Computed properties of Ga4BiAs2Sb (Pmm2)

Ga4BiAs2Sb was built from Ga4PAs2Sb (Pmm2; itself made from In2PAs by substitution) by replacing P by Bi.

Our DFT code relaxed the cell in PBEsol, with our DFT code's soft PAW datasets, plane waves to 420 eV, Gaussian smearing of 0.1 eV. A copy was also relaxed with the machine-learned potential PET-OMat-S.

Computing times, on virtual CPUs of a shared Intel Xeon (Granite Rapids) server
Method | k-points | One run
PBEsol (our DFT code) | 9×4×6 | 3 min on 2 CPUs
r2SCAN (our DFT code) | 9×4×6 | 3.3 min on 2 CPUs
PET-OMat-S | n/a | under 1 s on 1 CPU
One run is the wall time to compute the 8-atom cell from scratch, at fixed geometry with those k-points, plus any analysis of its bands, orbitals and charges, which differs between methods.

The density of states is a broadened average over interpolated bands, and can be 20% or more from the value at the Fermi level itself. The orbitals' densities at the program's own Fermi level add up to more than the PBEsol density of states. Two such values in three are over 10% too low, and some by half.

Formation energy (eV/atom): PBEsol gives −0.129, PET-OMat-S gives −0.148
Volume per atom (Å³): PBEsol gives 26.23, PET-OMat-S gives 27.68
Bulk modulus (GPa): PET-OMat-S gives 46
Density of states at E_F (states/eV per atom): PBEsol gives 0.03
Highest phonon at Γ (cm⁻¹): PBEsol gives 236, PET-OMat-S gives 224

It has no band gap in PBEsol. Local-orbital vdW-DF in the program SIESTA disagrees on the volume per atom, giving 29.79 Å³.

At 0 K, PBEsol finds no imaginary vibration at the zone centre.

data_Ga4BiAs2Sb
_symmetry_space_group_name_H-M 'Pmm2'
_symmetry_Int_Tables_number 25
_cell_length_a 4.193
_cell_length_b 8.398
_cell_length_c 5.959
_cell_angle_alpha 90
_cell_angle_beta 90
_cell_angle_gamma 90
loop_
_atom_site_label
_atom_site_fract_x
_atom_site_fract_y
_atom_site_fract_z
Bi1 0 0.5 0.4988
Ga1 0 0.2442 0.229
Ga2 0.5 0 0.764
Ga3 0.5 0.5 0.7789
As1 0.5 0.2467 0.9999
Sb1 0 0 0.5006